Hexagonal LaCo4B from first principles

The starting structure is Materials Project mp-1095566.

Method
VASP relaxed the atoms and the lattice in PBE, with PBE PAW potentials (B, Co, La), a 520 eV cutoff, Gaussian smearing of 0.1 eV and 6×6×4 k-points along the computed cell's own vectors. The spins are collinear and spin–orbit coupling is left out, so no moment has an orbital part. An atom's moment is the part within a sphere round it, so the atoms' moments needn't add up to the cell's. In a test, such moments on V to Ni lay typically 0.2 to 0.4 μB from measured ordered moments. In a test, a search of spin orders like the one below ended with antiparallel spins for three in four known antiferromagnets, and with parallel ones for seven in eight ferromagnets.

Computing times, on virtual CPUs of a shared server
Method | k-points | Work | Runs | Total CPU time
PBE (VASP) | 6×6×4 | 1 cell of 12 atoms, relaxed | 7 | 11 h
A total includes any relaxation, mostly from another method's geometry, and further runs for band edges, spin states, other properties or references, whose cells and meshes can differ.

A machine-learned potential finds that the relaxed structure, once disturbed, distorts and gains about 5 meV per atom or more. The PBE formation energy is against the pure elements, each relaxed by the same method, and has no fitted corrections. In a test on known compounds, such values lay typically 0.05 eV per atom from measured enthalpies, and over 0.18 in one case of ten. It doesn't show whether the crystal is stable against other compounds.

Structure
The crystal is hexagonal, P6/mmm (No. 191), with a = 5.137 Å, c = 6.815 Å. These and the sites are of the conventional cell, and the computed one has 12 atoms.

Element | Site | Position | Spin moment in PBE (μB)
B | 2c | 1/3, 2/3, 0 | −0.04
Co | 2d | 1/3, 2/3, 1/2 | 1.64
Co | 6i | 0, 1/2, 0.2093 | 0.72
La | 1a | 0, 0, 0 | −0.14
La | 1b | 0, 0, 1/2 | −0.13

Results
Property | Method and value
Net spin moment of the 12-atom cell | PBE gives 6.85 μB
Formation energy | PBE gives −0.207 eV/atom
Volume | PBE gives 12.98 Å³ per atom

In PBE the state given has parallel spins, and no gap or one of under 0.1 eV. Its spins started with sizes of 2.5 μB on Co. The crystal was first relaxed from a start with parallel spins, and two other patterns of signs were then tried at that geometry. The first state is the one given. The nearest other had antiparallel spins that cancel, and lay 25 meV per atom of Co above it. An order that wasn't tried may lie lower. The relaxation kept the symmetry of the atoms and their starting spins. Any distortions of under 0.02 Å were then averaged out.